Relaxed structures: CdHgC4N4Se4

In CdHgC4N4Se4, a fraction x of the Se atoms was replaced by S. Every composition used one cell of 14 atoms with 4 of these sites, and the atoms and the lattice relaxed.

CdHgC4N4Se4 (I-4), relaxed in r2SCAN (doubtful: two programs disagree under PBEsol):
{"group": "I-4", "cell": {"a": 11.778, "c": 4.635}, "sites": [["C", "8g", 0.0777, 0.272, 0.128], ["Cd", "2d", 0, 0.5, 0.75], ["Hg", "2a", 0, 0, 0], ["N", "8g", 0.0488, 0.3541, 0.0091], ["Se", "8g", 0.1238, 0.1476, 0.3189]]}

CdHgC4N4Se4 (I-4), relaxed in PBEsol (doubtful: two programs disagree under PBEsol):
{"group": "I-4", "cell": {"a": 11.648, "c": 4.808}, "sites": [["C", "8g", 0.0707, 0.2717, 0.1263], ["Cd", "2d", 0, 0.5, 0.75], ["Hg", "2a", 0, 0, 0], ["N", "8g", 0.0448, 0.3539, 0.001], ["Se", "8g", 0.1124, 0.1476, 0.3263]]}

CdHgC4N4Se3S (P1), relaxed in PBEsol (doubtful: two programs disagree under PBEsol):
14
Lattice="-5.7793 5.8073 2.4348 5.7642 -5.7774 2.3371 5.8284 5.8266 -2.37" pbc="T T T"
Se 4.153 4.534 -0.79
N 4.057 0.537 -0.002
N 0.552 7.529 0.042
C 8.452 -0.782 0.599
C 3.081 0.812 0.589
Se 7.178 4.145 0.843
Cd -0.013 5.838 1.252
S 1.747 1.223 1.448
C 4.955 -2.6 1.766
C 6.648 2.706 1.789
N 5.264 -1.646 2.37
N 1.706 5.313 2.442
Hg 5.804 5.854 2.361
Se -1.327 1.773 3.231

CdHgC4N4Se2S2 (C2), relaxed in PBEsol (doubtful: two programs disagree under PBEsol):
{"group": "C2", "cell": {"a": 16.187, "b": 4.689, "c": 11.549, "beta": 133.98}, "sites": [["C", "4c", 0.0683, 0.8696, 0.332], ["C", "4c", 0.2271, 0.6228, 0.8005], ["Cd", "2b", 0, 0.2405, 0.5], ["Hg", "2a", 0, 0.0158, 0], ["N", "4c", 0.0451, 0.9938, 0.3945], ["N", "4c", 0.1457, 0.4998, 0.6894], ["S", "4c", 0.1029, 0.6888, 0.2491], ["Se", "4c", 0.1506, 0.3221, 0.0295]]}

CdHgC4N4SeS3 (P1), relaxed in PBEsol (doubtful: two programs disagree under PBEsol):
14
Lattice="-5.7269 5.7725 2.3122 5.7541 -5.7517 2.3262 5.7727 5.7975 -2.2701" pbc="T T T"
S 4.058 4.563 -0.848
N 0.559 7.474 0.01
N 4.026 0.545 0.055
C 8.465 -0.773 0.638
C 3.04 0.848 0.614
Se 7.17 4.137 0.829
Cd 0.018 5.756 1.209
S 1.688 1.292 1.431
C 4.928 -2.678 1.777
C 6.642 2.684 1.76
N 5.257 -1.704 2.343
Hg 5.798 5.806 2.323
N 1.752 5.276 2.378
S -1.289 1.769 3.255
